Tetragonal EuCo9Si4 from first principles

The starting structure is that of PrNi9Ge4 (I4/mcm), with Pr replaced by Eu, Ge replaced by Si, and Ni replaced by Co.

VASP relaxed the atoms and the lattice in PBE+U, with PBE PAW potentials (Si, Co, Eu), a 520 eV cutoff, Gaussian smearing of 0.1 eV, U = 6 eV on Eu f and 5×5×5 k-points along the computed cell's own vectors. The spins are collinear and spin–orbit coupling is left out, so no moment has an orbital part. An atom's moment is the part within a sphere round it, so the atoms' moments needn't add up to the cell's. In a test, such moments on V to Ni lay typically 0.2 to 0.4 μB from measured ordered moments. In a test, a search of spin orders like the one below ended with antiparallel spins for three in four known antiferromagnets, and with parallel ones for seven in eight ferromagnets.

Computing times, on virtual CPUs of a shared Intel Xeon server
Method | k-points | Work | Runs | Total CPU time
PBE+U (VASP) | 5×5×5 | 1 cell of 28 atoms, relaxed | 4 | 45 h
A total includes any relaxation, mostly from another method's geometry, and further runs for band edges, spin states, other properties or references, whose cells and meshes can differ.

The PBE+U formation energy is against the pure elements, each relaxed by the same method, and has no fitted corrections. In a test on known compounds, such values lay typically 0.05 eV per atom from measured enthalpies, and over 0.18 in one case of ten. It doesn't show whether the crystal is stable against other compounds.

The crystal is tetragonal (I4/mcm). Its 28-atom cell in fractional coordinates:
a, b, c = 7.941, 7.941, 7.941 Å; α, β, γ = 121.66°, 121.66°, 87.15°
Si 0.791 0.291 0.8377
Si 0.4533 0.9533 0.1623
Si 0.709 0.5467 0.5
Si 0.0467 0.209 0.5
Si 0.209 0.709 0.1623
Si 0.5467 0.0467 0.8377
Si 0.9533 0.791 0.5
Si 0.291 0.4533 0.5
Co 0.3073 0.8073 0.7564
Co 0.0509 0.5509 0.2436
Co 0.1927 0.9491 0.5
Co 0.4491 0.6927 0.5
Co 0.6927 0.1927 0.2436
Co 0.9491 0.4491 0.7564
Co 0.5509 0.3073 0.5
Co 0.8073 0.0509 0.5
Co 0.5 0 0.5
Co 0 0.5 0.5
Co 0.199 0.0695 0.2686
Co 0.801 0.9305 0.7314
Co 0.301 0.5695 0.8705
Co 0.699 0.4305 0.1295
Co 0.4305 0.301 0.7314
Co 0.5695 0.699 0.2686
Co 0.9305 0.199 0.1295
Co 0.0695 0.801 0.8705
Eu 0.25 0.25 0
Eu 0.75 0.75 0

Spin moments in μB, in the same order of atoms:
PBE+U: 0.02 0.02 0.02 0.02 0.02 0.02 0.02 0.02 −0.27 −0.27 −0.27 −0.27 −0.27 −0.27 −0.27 −0.27 −0.35 −0.35 −0.97 −0.97 −0.97 −0.97 −0.97 −0.97 −0.97 −0.97 6.67 6.67

Net spin moment of the 28-atom cell: PBE+U gives 4.06 μB
Formation energy: PBE+U gives −0.405 eV/atom
Volume: PBE+U gives 12.31 Å³ per atom

In PBE+U the state given has antiparallel spins that don't cancel, and no gap or one of under 0.1 eV. Its spins started with sizes of 2.5 μB on Co and 7 μB on Eu. The crystal was first relaxed from a start with the spin of Eu opposed to those of the 3d metals, and two other patterns of signs were then tried at that geometry. The first state is the one given. The nearest other had parallel spins, with a net moment of 23.53 μB for this cell, and lay 2 meV per atom of Co or Eu above it. So small a difference leaves the true order open. The relaxation kept the symmetry of the atoms and their starting spins. Any distortions of under 0.02 Å were then averaged out.